Relaxed structures: Zr2AuAl3

In Zr2AuAl3, every Al atom was replaced by Zn, Ga or In. Each began in the structure of Zr2AuAl3, and the atoms and the lattice relaxed within its symmetry.

Zr2AuAl3 (R-3m), relaxed in r2SCAN (VASP):
{"group": "R-3m", "cell": {"a": 5.342, "c": 12.847}, "sites": [["Al", "9d", 0, 0.5, 0.5], ["Au", "3a", 0, 0, 0], ["Zr", "6c", 0, 0, 0.3766]]}

Zr2AuAl3 (R-3m), relaxed in PBEsol (VASP):
{"group": "R-3m", "cell": {"a": 5.317, "c": 12.778}, "sites": [["Al", "9d", 0, 0.5, 0.5], ["Au", "3a", 0, 0, 0], ["Zr", "6c", 0, 0, 0.3765]]}

Zr2AuAl3 (R-3m), relaxed in WC (GPAW):
{"group": "R-3m", "cell": {"a": 5.324, "c": 12.807}, "sites": [["Al", "9d", 0, 0.5, 0.5], ["Au", "3a", 0, 0, 0], ["Zr", "6c", 0, 0, 0.3766]]}

Zr2AuAl3 (R-3m), relaxed in SOGGA11 (VASP):
{"group": "R-3m", "cell": {"a": 5.39, "c": 12.865}, "sites": [["Al", "9d", 0, 0.5, 0.5], ["Au", "3a", 0, 0, 0], ["Zr", "6c", 0, 0, 0.3771]]}

Zr2AuAl3 (R-3m), relaxed in MS2 (VASP):
{"group": "R-3m", "cell": {"a": 5.321, "c": 12.84}, "sites": [["Al", "9d", 0, 0.5, 0.5], ["Au", "3a", 0, 0, 0], ["Zr", "6c", 0, 0, 0.3764]]}

Zr2AuAl3 (R-3m), relaxed in HSE06 (VASP):
{"group": "R-3m", "cell": {"a": 5.341, "c": 12.848}, "sites": [["Al", "9d", 0, 0.5, 0.5], ["Au", "3a", 0, 0, 0], ["Zr", "6c", 0, 0, 0.3766]]}

Zr2AuAl3 (R-3m), relaxed in vdW-DF-cx (SIESTA):
{"group": "R-3m", "cell": {"a": 5.337, "c": 12.874}, "sites": [["Al", "9d", 0, 0.5, 0.5], ["Au", "3a", 0, 0, 0], ["Zr", "6c", 0, 0, 0.3765]]}

Zr2AuZn3 (R-3m), relaxed in PBEsol (VASP):
{"group": "R-3m", "cell": {"a": 5.189, "c": 12.912}, "sites": [["Au", "3a", 0, 0, 0], ["Zn", "9d", 0, 0.5, 0.5], ["Zr", "6c", 0, 0, 0.3767]]}

Zr2AuZn3 (R-3m), relaxed in SOGGA11 (VASP):
{"group": "R-3m", "cell": {"a": 5.316, "c": 13.199}, "sites": [["Au", "3a", 0, 0, 0], ["Zn", "9d", 0, 0.5, 0.5], ["Zr", "6c", 0, 0, 0.3765]]}

Zr2AuGa3 (R-3m), relaxed in PBEsol (VASP):
{"group": "R-3m", "cell": {"a": 5.26, "c": 12.834}, "sites": [["Au", "3a", 0, 0, 0], ["Ga", "9d", 0, 0.5, 0.5], ["Zr", "6c", 0, 0, 0.3762]]}

Zr2AuGa3 (R-3m), relaxed in SOGGA11 (VASP):
{"group": "R-3m", "cell": {"a": 5.368, "c": 13.017}, "sites": [["Au", "3a", 0, 0, 0], ["Ga", "9d", 0, 0.5, 0.5], ["Zr", "6c", 0, 0, 0.3764]]}

Zr2AuIn3 (R-3m), unstable to distortion according to a learned potential, relaxed in PBEsol (VASP):
{"group": "R-3m", "cell": {"a": 5.671, "c": 13.344}, "sites": [["Au", "3a", 0, 0, 0], ["In", "9d", 0, 0.5, 0.5], ["Zr", "6c", 0, 0, 0.3763]]}

Zr2AuIn3 (R-3m), unstable to distortion according to a learned potential, relaxed in WC (GPAW):
{"group": "R-3m", "cell": {"a": 5.671, "c": 13.359}, "sites": [["Au", "3a", 0, 0, 0], ["In", "9d", 0, 0.5, 0.5], ["Zr", "6c", 0, 0, 0.3764]]}

Zr2AuIn3 (R-3m), unstable to distortion according to a learned potential, relaxed in SOGGA11 (VASP):
{"group": "R-3m", "cell": {"a": 5.854, "c": 13.468}, "sites": [["Au", "3a", 0, 0, 0], ["In", "9d", 0, 0.5, 0.5], ["Zr", "6c", 0, 0, 0.3788]]}

Zr2AuIn3 (R-3m), unstable to distortion according to a learned potential, relaxed in MS2 (VASP):
{"group": "R-3m", "cell": {"a": 5.676, "c": 13.376}, "sites": [["Au", "3a", 0, 0, 0], ["In", "9d", 0, 0.5, 0.5], ["Zr", "6c", 0, 0, 0.3762]]}

Zr2AuIn3 (R-3m), unstable to distortion according to a learned potential, relaxed in HSE06 (VASP):
{"group": "R-3m", "cell": {"a": 5.715, "c": 13.417}, "sites": [["Au", "3a", 0, 0, 0], ["In", "9d", 0, 0.5, 0.5], ["Zr", "6c", 0, 0, 0.3768]]}

Zr2AuIn3 (R-3m), unstable to distortion according to a learned potential, relaxed in vdW-DF-cx (SIESTA):
{"group": "R-3m", "cell": {"a": 5.695, "c": 13.466}, "sites": [["Au", "3a", 0, 0, 0], ["In", "9d", 0, 0.5, 0.5], ["Zr", "6c", 0, 0, 0.3761]]}

Zr2AuIn3 (R-3m), held on the lattice of Zr2AuAl3, relaxed in r2SCAN (VASP):
{"group": "R-3m", "cell": {"a": 5.343, "c": 12.847}, "sites": [["Au", "3a", 0, 0, 0], ["In", "9d", 0, 0.5, 0.5], ["Zr", "6c", 0, 0, 0.3755]]}

Zr2AuIn3 (R-3m), held on the lattice of Zr2AuAl3, relaxed in PBEsol (VASP):
{"group": "R-3m", "cell": {"a": 5.317, "c": 12.778}, "sites": [["Au", "3a", 0, 0, 0], ["In", "9d", 0, 0.5, 0.5], ["Zr", "6c", 0, 0, 0.3756]]}

Zr2AuIn3 (R-3m), held on the lattice of Zr2AuAl3, relaxed in SOGGA11 (VASP):
{"group": "R-3m", "cell": {"a": 5.39, "c": 12.865}, "sites": [["Au", "3a", 0, 0, 0], ["In", "9d", 0, 0.5, 0.5], ["Zr", "6c", 0, 0, 0.3759]]}
